Relaxed structures: PrScAgZn

Films of PrScAgZn with (110) faces were cut to different thicknesses. Each has the bulk's composition, and bare surfaces. The in-plane lattice was held at the bulk's, and all atoms relaxed.

The (110) surface of PrScAgZn (P4mm), 4.7 Å film, spin-polarized, relaxed in PBEsol (VASP):
8
Lattice="7.4935 0 0 0 4.7127 0 0 0 15.3667" pbc="T T F"
Sc 5.547 0 6.48
Zn 4.105 2.356 6.538
Ag 7.093 2.356 6.679
Pr 1.989 0 6.826
Pr 1.989 2.356 8.541
Ag 7.093 0 8.688
Zn 4.105 0 8.829
Sc 5.547 2.356 8.887
